Ta4RhCo (P4/mcc)

The starting structure is a calculated one from the Alexandria database (agm005880463).

Our DFT code relaxed the cell in r2SCAN, with our DFT code's soft PAW datasets, plane waves to 500 eV, Gaussian smearing of 0.1 eV. That geometry also served for the hybrid HSE06 (our DFT code). A copy was also relaxed with PBEsol (our DFT code) and the machine-learned potential PET-OMat-S.

Computing times, on virtual CPUs of a shared AMD EPYC server
Method | k-points | One run
r2SCAN (our DFT code) | 5×5×6 | 62 s on 1 CPU
r2SCAN (VASP) | 5×5×6 | not given
PBEsol (our DFT code) | 5×5×6 | 28 s on 1 CPU
r2SCAN (our DFT code, second run) | 5×5×6 | 49 s on 1 CPU
HSE06 (our DFT code) | 5×5×6 | 65 s on 6 CPUs
PET-OMat-S | n/a | under 1 s on 1 CPU
One run is the wall time to compute the 12-atom cell from scratch, at fixed geometry with those k-points, plus any analysis of its bands, orbitals and charges, which differs between methods.

The properties listed below are for a state with no moment on Co. HSE06 tends to make a metal's bands too wide and its moments too large, so a GGA is often nearer to measurement. The density of states is a broadened average over interpolated bands, and can be 20% or more from the value at the Fermi level itself.

data_Ta4RhCo
_symmetry_space_group_name_H-M 'P4/mcc'
_symmetry_Int_Tables_number 124
_cell_length_a 6.181
_cell_length_b 6.181
_cell_length_c 5.07
_cell_angle_alpha 90
_cell_angle_beta 90
_cell_angle_gamma 90
loop_
_atom_site_label
_atom_site_fract_x
_atom_site_fract_y
_atom_site_fract_z
Co1 0 0 0.25
Rh1 0.5 0.5 0.25
Ta1 0.1513 0.3322 0

Property | r2SCAN | HSE06 | PBEsol | PET-OMat-S
Formation energy (eV/atom) | −0.256 | n/a | −0.282 | −0.271
Volume per atom (Å³) | 16.14 | n/a | 15.89 | 16.42
Bulk modulus (GPa) | n/a | n/a | 241 | 217
Density of states within 0.4 eV of E_F (states/eV per atom) | 0.80 | 0.63 | 0.85 | n/a
Shear modulus (GPa) | n/a | n/a | 81 | 64
Debye temperature from elasticity (K) | n/a | n/a | 305 | 273
Highest phonon at Γ (cm⁻¹) | n/a | n/a | 347 | 322

It has no band gap in r2SCAN. It has none in HSE06 either.

At 0 K, PBEsol finds no imaginary vibration at the zone centre.